Computed properties of ScMn2Sn2 (I4/mmm)

ScMn2Sn2 was built from LuMn2Ge2 (I4/mmm) by replacing Ge by Sn, then replacing Lu by Sc.

Structure relaxed by PBEsol in the program VASP. Relaxed separately: the machine-learned potential MACE-MPA-0 and r2SCAN (VASP).

Computing times, on virtual CPUs of a shared Intel Xeon server
Method | k-points | One run
PBEsol (VASP) | 10×10×10 | not given
r2SCAN (VASP) | 10×10×10 | not given
MACE-MPA-0 | n/a | under 1 s on 1 CPU
PBEsol+DMFT (w2dynamics) | 10×10×10 | 6.4 min on 8 CPUs
One run is the wall time to compute the 5-atom cell from scratch, at fixed geometry with those k-points, plus any analysis of its bands, orbitals and charges, which differs between methods. DMFT's k-points and times are for primitive cells, which can have fewer atoms, and one run covers its bands and all the iterations of its loop.

The formation energy's elemental references include antiferromagnetic fcc Mn. The anisotropy is the energy with the spins across an axis, as a mean over such directions, less that with them along it. Here that axis is the crystal's main axis of symmetry. It is the spin-orbit part alone, with no dipolar or shape energy, for a perfectly ordered crystal at 0 K, from the magnetic force theorem on a finer k-mesh than the one listed (in the first method, 17×17×17). In tests on 17 metals, PBEsol gave the measured sign for 16, but came within a factor of two for only 10. Bulk ScMn2Sn2 was computed with parallel spins. At its relaxed geometry under PBEsol, the lower of two antiparallel starts ends about 20 meV per magnetic atom lower, so the moment, gap and stability given are not the ground state's.

Property | PBEsol | MACE-MPA-0 | r2SCAN
Formation energy (eV/atom) | −0.042 | −0.086 | n/a
Spin moment per atom (μB) | 0.93 | n/a | 1.54
Volume per atom (Å³) | 18.71 | 19.88 | n/a
Magnetocrystalline anisotropy (positive for an easy axis), in meV/atom | 0.202 | n/a | n/a

It has no band gap in PBEsol, and the states at the Fermi level are mainly Mn d and Sc d. Dynamical mean-field theory (PBEsol+DMFT in w2dynamics; U = 6 eV and J = 0.76 eV on Mn d) describes the paramagnet at 600 K. Such results depend on U and J. The paramagnet is a bad metal, in which d electrons of Mn scatter too strongly to form quasiparticles, so it has no mass enhancement. It has unscreened d moments of up to 3.0 μB.

At 0 K, MACE-MPA-0 finds it unstable, with imaginary vibration in a supercell of 40 atoms (down to 59i cm⁻¹).

The crystal is tetragonal (I4/mmm). Its primitive cell in POSCAR format:
ScMn2Sn2
1.0
-3.9129 0 0
0 3.9129 0
1.9564 -1.9564 -6.1111
Mn Sn Sc
2 2 1
Direct
0.75 0.25 0.5
0.25 0.75 0.5
0.6134 0.6134 0.2268
0.3866 0.3866 0.7732
0 0 0